Crystal record: Co2WGe2 (I4/mmm)

Co2WGe2 was derived from Co2WSi2 (I4/mmm; itself made from HfNi2Si2 by substitution) by replacing Si by Ge.

How was it computed?
We optimised the atoms and lattice with plane-wave PBEsol in GPAW, keeping the symmetry. For comparison we relaxed it with the hybrid HSE06 (our DFT code) and the machine-learned potential PET-OMat-S.

Computing times, on virtual CPUs of a shared AMD EPYC server
Method | k-points | One run
PBEsol (GPAW) | 11×11×11 | 72 s on 4 CPUs
MVS (VASP) | 11×11×11 | not given
r2SCAN (VASP) | 11×11×11 | not given
HSE06 (our DFT code) | 9×9×9 | not given
RPA@PBEsol (VASP) | n/a | not given
PET-OMat-S | n/a | under 1 s on 1 CPU
One run is the wall time to compute the 5-atom cell from scratch, at fixed geometry with those k-points, plus any analysis of its bands, orbitals and charges, which differs between methods. The RPA's time for a cell covers about twenty starts of its program, on the primitive cell and several k-meshes, which count as one run.

A machine-learned potential finds that this structure, once disturbed, distorts and gains at least 199 meV per atom. The properties listed below are for a state with no moment on Co. HSE06 tends to make a metal's bands too wide and its moments too large, so a GGA is often nearer to measurement. The density of states is a broadened average over interpolated bands, and can be 20% or more from the value at the Fermi level itself.

Where are the atoms?
data_Co2WGe2
_symmetry_space_group_name_H-M 'I4/mmm'
_symmetry_Int_Tables_number 139
_cell_length_a 3.591
_cell_length_b 3.591
_cell_length_c 10.272
_cell_angle_alpha 90
_cell_angle_beta 90
_cell_angle_gamma 90
loop_
_atom_site_label
_atom_site_fract_x
_atom_site_fract_y
_atom_site_fract_z
Ge1 0 0 0.3834
Co1 0 0.5 0.25
W1 0 0 0

What is known of its stability?
At 0 K, PBEsol in our DFT code finds no imaginary vibration at the zone centre, though PET-OMat-S finds it unstable, with imaginary vibration in a supercell of 40 atoms (down to 69i cm⁻¹). In PBEsol it is unstable against its elements. The RPA's numerical error is about 5 meV per atom in a crystal with a clear gap and 15 in one without (40 in a magnetic metal), or at times three times that, so it doesn't resolve smaller differences. Its formation energies count from magnetic elements whose own energies can be 0.1 to 0.2 eV per atom off. In RPA@PBEsol (VASP), at the PBEsol geometry and so with some strain energy, this crystal's formation energy from the elements is 0.331 eV/atom.

What does the calculation predict?
Property | PBEsol | HSE06 | PET-OMat-S
Formation energy (eV/atom) | 0.224 | 0.514 | 0.285
Volume per atom (Å³) | 13.24 | 13.08 | 13.62
Bulk modulus (GPa) | n/a | 223 | 196
Density of states at E_F (states/eV per atom) | 0.87 | 0.40 | n/a
Shear modulus (GPa) | n/a | 63 | 36
Highest phonon at Γ (cm⁻¹) | n/a | 376 | 348

It has no band gap in PBEsol, and the states at the Fermi level are mainly Co d and W d. It has none in HSE06 either.